Relaxed structures: Sr2Cu

Films of Sr2Cu with (010) faces were cut to different thicknesses. Each has the bulk's composition, and bare surfaces. The in-plane lattice was held at the bulk's, and all atoms relaxed.

The (010) surface of Sr2Cu (Pnma), 4.3 Å film, relaxed in r2SCAN:
12
Lattice="15.602 0 0 0 6.8606 0 0 0 15.1394" pbc="T T F"
Sr 13.226 0.508 6.197
Sr 10.177 3.939 6.197
Sr 1.542 2.814 6.546
Sr 6.259 6.245 6.546
Cu 7.539 2.459 6.958
Cu 0.262 5.89 6.958
Cu 15.34 0.971 8.181
Cu 8.063 4.401 8.181
Sr 9.343 0.616 8.594
Sr 14.06 4.046 8.594
Sr 5.425 2.922 8.942
Sr 2.376 6.352 8.942

The (010) surface of Sr2Cu (Pnma), 4.3 Å film, relaxed in PBEsol:
12
Lattice="15.3399 0 0 0 6.585 0 0 0 15.1394" pbc="T T F"
Sr 13.03 0.608 6.139
Sr 9.98 3.9 6.139
Sr 1.516 2.553 6.594
Sr 6.154 5.845 6.594
Cu 7.322 2.422 6.864
Cu 0.348 5.714 6.864
Cu 14.992 0.871 8.275
Cu 8.017 4.163 8.275
Sr 9.186 0.74 8.546
Sr 13.824 4.032 8.546
Sr 5.36 2.685 9.001
Sr 2.31 5.977 9.001

The (010) surface of Sr2Cu (Pnma), 6.4 Å film, relaxed in r2SCAN:
18
Lattice="15.602 0 0 0 6.8606 0 0 0 17.2788" pbc="T T F"
Sr 1.369 2.462 6.427
Sr 6.432 5.893 6.427
Sr 13.119 0.849 6.496
Sr 10.284 4.28 6.496
Cu 7.582 2.812 6.676
Cu 0.219 6.242 6.676
Cu 15.415 0.721 8.639
Sr 9.212 1.003 8.639
Sr 5.267 2.511 8.639
Cu 7.988 4.151 8.639
Sr 14.191 4.434 8.639
Sr 2.534 5.941 8.639
Cu 7.582 2.812 10.602
Cu 0.219 6.242 10.602
Sr 13.119 0.849 10.783
Sr 10.284 4.28 10.783
Sr 1.369 2.462 10.852
Sr 6.432 5.893 10.852

The (010) surface of Sr2Cu (Pnma), 6.4 Å film, relaxed in PBEsol:
18
Lattice="15.3399 0 0 0 6.585 0 0 0 17.2788" pbc="T T F"
Sr 1.331 2.425 6.435
Sr 6.339 5.718 6.435
Sr 12.898 0.8 6.515
Sr 10.112 4.092 6.515
Cu 7.439 2.636 6.698
Cu 0.231 5.929 6.698
Cu 15.149 0.736 8.639
Sr 9.069 0.919 8.639
Sr 5.163 2.442 8.639
Cu 7.861 4.028 8.639
Sr 13.941 4.212 8.639
Sr 2.507 5.734 8.639
Cu 7.439 2.636 10.58
Cu 0.231 5.929 10.58
Sr 12.898 0.8 10.764
Sr 1.331 2.425 10.844
Sr 10.112 4.092 10.764
Sr 6.339 5.718 10.844

The (010) surface of Sr2Cu (Pnma), 8.6 Å film, relaxed in r2SCAN:
24
Lattice="15.602 0 0 0 6.8606 0 0 0 19.4182" pbc="T T F"
Sr 1.352 2.4 6.445
Sr 6.449 5.83 6.445
Sr 13.123 0.8 6.485
Sr 10.28 4.23 6.485
Cu 7.539 2.699 6.694
Cu 0.262 6.13 6.694
Cu 15.409 0.634 8.609
Sr 9.213 1.004 8.649
Cu 7.994 4.065 8.609
Sr 14.19 4.434 8.649
Sr 5.266 2.452 8.707
Sr 2.535 5.883 8.707
Sr 13.067 0.978 10.712
Sr 10.336 4.408 10.712
Sr 1.412 2.426 10.77
Cu 7.608 2.796 10.809
Sr 6.389 5.856 10.77
Cu 0.193 6.226 10.809
Cu 15.34 0.731 12.724
Cu 8.063 4.161 12.724
Sr 5.322 2.631 12.933
Sr 2.479 6.061 12.933
Sr 9.153 1.031 12.973
Sr 14.25 4.461 12.973

The (010) surface of Sr2Cu (Pnma), 8.6 Å film, relaxed in PBEsol:
24
Lattice="15.3399 0 0 0 6.585 0 0 0 19.4182" pbc="T T F"
Sr 12.918 0.744 6.499
Sr 1.335 2.35 6.46
Sr 10.092 4.036 6.499
Sr 6.335 5.643 6.46
Cu 7.388 2.537 6.718
Cu 0.282 5.83 6.718
Cu 15.141 0.651 8.616
Cu 7.869 3.943 8.616
Sr 9.055 0.913 8.665
Sr 5.163 2.388 8.725
Sr 13.955 4.206 8.665
Sr 2.507 5.681 8.725
Sr 12.833 0.904 10.694
Sr 10.177 4.197 10.694
Sr 1.385 2.379 10.753
Cu 7.471 2.642 10.802
Sr 6.285 5.672 10.753
Cu 0.199 5.934 10.802
Cu 15.058 0.755 12.7
Cu 7.952 4.048 12.7
Sr 5.248 2.549 12.92
Sr 2.422 5.841 12.92
Sr 9.005 0.942 12.958
Sr 14.005 4.235 12.958
